Relaxed structures: WAsI

In WAsI, every As atom was replaced by P, Sb or Bi. Each began in the structure of WAsI, and the atoms and the lattice relaxed within its symmetry.

WAsI (P-6m2), unstable to distortion according to a learned potential, relaxed in LDA (VASP):
{"group": "P-6m2", "cell": {"a": 3.333, "c": 12.65}, "sites": [["As", "2g", 0, 0, 0.13], ["I", "2i", "2/3", "1/3", 0.3423], ["W", "1b", 0, 0, 0.5], ["W", "1e", "2/3", "1/3", 0]]}

WPI (P-6m2), unstable to distortion according to a learned potential, relaxed in LDA (VASP):
{"group": "P-6m2", "cell": {"a": 3.315, "c": 12.161}, "sites": [["I", "2i", "2/3", "1/3", 0.3351], ["P", "2g", 0, 0, 0.1224], ["W", "1b", 0, 0, 0.5], ["W", "1e", "2/3", "1/3", 0]]}

WSbI (P-6m2), unstable to distortion according to a learned potential, relaxed in LDA (VASP):
{"group": "P-6m2", "cell": {"a": 3.317, "c": 14.362}, "sites": [["I", "2i", "2/3", "1/3", 0.3599], ["Sb", "2g", 0, 0, 0.138], ["W", "1b", 0, 0, 0.5], ["W", "1e", "2/3", "1/3", 0]]}

WBiI (P-6m2), unstable to distortion according to a learned potential, relaxed in LDA (VASP):
{"group": "P-6m2", "cell": {"a": 3.336, "c": 15.031}, "sites": [["Bi", "2g", 0, 0, 0.141], ["I", "2i", "2/3", "1/3", 0.366], ["W", "1b", 0, 0, 0.5], ["W", "1e", "2/3", "1/3", 0]]}

WPI (P-6m2), held on the lattice of WAsI, relaxed in rev-vdW-DF2 (Quantum ESPRESSO):
{"group": "P-6m2", "cell": {"a": 3.392, "c": 12.961}, "sites": [["I", "2i", "2/3", "1/3", 0.3414], ["P", "2g", 0, 0, 0.1142], ["W", "1b", 0, 0, 0.5], ["W", "1e", "2/3", "1/3", 0]]}

WPI (P-6m2), held on the lattice of WAsI, relaxed in LDA (VASP):
{"group": "P-6m2", "cell": {"a": 3.333, "c": 12.648}, "sites": [["I", "2i", "2/3", "1/3", 0.3397], ["P", "2g", 0, 0, 0.1178], ["W", "1b", 0, 0, 0.5], ["W", "1e", "2/3", "1/3", 0]]}
